Relaxed structures: Ti2V2Mn

In Ti2V2Mn, a fraction x of the Mn atoms was replaced by Cu. Every composition used one cell of 15 atoms with 3 of these sites, and the atoms and the lattice relaxed.

Ti2V2Mn (Fmmm), relaxed in r2SCAN:
{"group": "Fmmm", "cell": {"a": 4.308, "b": 4.312, "c": 15.098}, "sites": [["Mn", "4a", 0, 0, 0], ["Ti", "8i", 0, 0, 0.4063], ["V", "8i", 0, 0, 0.2122]]}

Ti2V2Mn (Fmmm), relaxed in PBEsol:
{"group": "Fmmm", "cell": {"a": 4.253, "b": 4.261, "c": 15.012}, "sites": [["Mn", "4a", 0, 0, 0], ["Ti", "8i", 0, 0, 0.4059], ["V", "8i", 0, 0, 0.2101]]}

Ti6V6Mn2Cu (Fmmm), relaxed in PBEsol:
{"group": "Fmmm", "cell": {"a": 4.271, "b": 12.743, "c": 15.077}, "sites": [["Cu", "4a", 0, 0, 0], ["Mn", "8h", 0, 0.1643, 0.5], ["Ti", "8i", 0, 0, 0.4011], ["Ti", "16m", 0, 0.1721, 0.0961], ["V", "8i", 0, 0, 0.2097], ["V", "16m", 0, 0.1669, 0.2924]]}

Ti6V6MnCu2 (Fmmm), relaxed in PBEsol:
{"group": "Fmmm", "cell": {"a": 4.281, "b": 12.8, "c": 15.11}, "sites": [["Cu", "8h", 0, 0.1684, 0], ["Mn", "4b", 0, 0, 0.5], ["Ti", "8i", 0, 0, 0.0986], ["Ti", "16m", 0, 0.1612, 0.4], ["V", "8i", 0, 0, 0.2936], ["V", "16m", 0, 0.1669, 0.2075]]}

Ti2V2Cu (Fmmm), relaxed in r2SCAN:
{"group": "Fmmm", "cell": {"a": 4.304, "b": 4.308, "c": 15.474}, "sites": [["Cu", "4a", 0, 0, 0], ["Ti", "8i", 0, 0, 0.3968], ["V", "8i", 0, 0, 0.2066]]}

Ti2V2Cu (Fmmm), relaxed in PBEsol:
{"group": "Fmmm", "cell": {"a": 4.264, "b": 4.27, "c": 15.37}, "sites": [["Cu", "4a", 0, 0, 0], ["Ti", "8i", 0, 0, 0.3967], ["V", "8i", 0, 0, 0.2064]]}
